Relaxed structures: LaZr2Ir2

One point defect at a time was put into LaZr2Ir2: Zr vacancy; La-on-Zr antisite; Ir interstitial. The perfect cell has 25 atoms. Its lattice was held, and the atoms relaxed.

A neutral Zr vacancy in LaZr2Ir2 (I4/mmm), 25-atom cell, relaxed in r2SCAN:
{"group": "I-4", "cell": {"a": 10.206, "c": 10.963}, "sites": [["Ir", "4e", 0, 0, 0.3833], ["Ir", "8g", 0.1056, 0.7038, 0.8757], ["Ir", "8g", 0.1058, 0.7185, 0.1095], ["La", "2a", 0, 0, 0], ["La", "8g", 0.1048, 0.6887, 0.4968], ["Zr", "2d", 0, 0.5, 0.75], ["Zr", "8g", 0.0954, 0.1966, 0.749], ["Zr", "8g", 0.0967, 0.2117, 0.2563]]}

A neutral Zr vacancy in LaZr2Ir2 (I4/mmm), 25-atom cell, relaxed in PBEsol:
{"group": "I-4", "cell": {"a": 10.115, "c": 10.858}, "sites": [["Ir", "4e", 0, 0, 0.3827], ["Ir", "8g", 0.1049, 0.717, 0.1097], ["Ir", "8g", 0.1056, 0.7038, 0.8752], ["La", "2a", 0, 0, 0], ["La", "8g", 0.1045, 0.6898, 0.4977], ["Zr", "2d", 0, 0.5, 0.75], ["Zr", "8g", 0.0957, 0.1964, 0.7496], ["Zr", "8g", 0.0964, 0.2121, 0.2562]]}

A neutral La-on-Zr antisite in LaZr2Ir2 (I4/mmm), 25-atom cell, relaxed in r2SCAN:
{"group": "I-4", "cell": {"a": 10.206, "c": 10.963}, "sites": [["Ir", "4e", 0, 0, 0.3814], ["Ir", "8g", 0.0965, 0.7016, 0.8802], ["Ir", "8g", 0.1079, 0.7119, 0.1169], ["La", "2a", 0, 0, 0], ["La", "2c", 0, 0.5, 0.25], ["La", "8g", 0.1099, 0.7038, 0.5037], ["Zr", "2d", 0, 0.5, 0.75], ["Zr", "8g", 0.0994, 0.1948, 0.2494], ["Zr", "8g", 0.0997, 0.2021, 0.7454]]}

A neutral La-on-Zr antisite in LaZr2Ir2 (I4/mmm), 25-atom cell, relaxed in PBEsol:
{"group": "I-4", "cell": {"a": 10.115, "c": 10.858}, "sites": [["Ir", "4e", 0, 0, 0.3814], ["Ir", "8g", 0.0965, 0.7016, 0.8802], ["Ir", "8g", 0.1077, 0.7116, 0.1175], ["La", "2a", 0, 0, 0], ["La", "2c", 0, 0.5, 0.25], ["La", "8g", 0.1096, 0.7033, 0.5036], ["Zr", "2d", 0, 0.5, 0.75], ["Zr", "8g", 0.0994, 0.202, 0.745], ["Zr", "8g", 0.0996, 0.1952, 0.2492]]}

A neutral Ir interstitial in LaZr2Ir2 (I4/mmm), 25-atom cell, relaxed in r2SCAN:
26
Lattice="6.8465 2.2822 5.4813 2.2822 -6.8465 -5.4813 -2.2822 6.8465 -5.4813" pbc="T T T"
La 0.005 0 -10.952
Zr 2.274 -0.043 -8.268
Zr 0.027 2.29 -8.172
Ir 0.005 0 -6.789
La 2.272 -2.401 -5.469
La 2.299 1.849 -5.47
Ir 2.287 4.564 -5.471
Ir 4.581 -4.546 -4.156
Ir 0.005 0 -4.151
Ir 4.558 -0.018 -4.156
Ir -0.08 4.57 -4.156
Ir 4.653 4.558 -4.156
Zr 0.027 2.29 -2.769
Zr 4.582 2.325 -2.786
Zr 2.287 4.564 -2.752
Zr 4.569 -2.282 -2.708
Zr 2.274 -0.042 -2.674
Zr 6.83 -0.008 -2.691
Ir 2.203 -2.277 -1.305
Ir 6.936 -2.288 -1.304
Ir 2.298 2.301 -1.304
Ir 2.276 6.828 -1.304
La 4.557 0.433 0.011
La 4.584 4.683 0.01
Zr 6.829 -0.008 2.712
Zr 4.582 2.325 2.808

A neutral Ir interstitial in LaZr2Ir2 (I4/mmm), 25-atom cell, relaxed in PBEsol:
26
Lattice="6.7856 2.2619 5.4292 2.2619 -6.7856 -5.4292 -2.2619 6.7856 -5.4292" pbc="T T T"
La 0.005 0 -10.848
Zr 2.255 -0.039 -8.192
Zr 0.03 2.272 -8.091
Ir 0.005 0 -6.728
La 2.25 -2.368 -5.42
La 2.275 1.828 -5.419
Ir 2.267 4.524 -5.419
Ir 4.541 -4.506 -4.115
Ir 0.005 0 -4.11
Ir 4.516 -0.018 -4.115
Ir -0.08 4.527 -4.115
Ir 4.614 4.521 -4.116
Zr 4.54 2.301 -2.763
Zr 4.528 -2.262 -2.693
Zr 6.765 -0.01 -2.662
Zr 0.03 2.271 -2.745
Zr 2.267 4.524 -2.715
Zr 2.255 -0.039 -2.645
Ir 2.181 -2.258 -1.291
Ir 6.875 -2.265 -1.292
Ir 2.279 2.28 -1.293
Ir 2.254 6.768 -1.293
La 4.52 0.434 0.011
La 4.546 4.63 0.011
Zr 6.765 -0.009 2.684
Zr 4.54 2.301 2.784
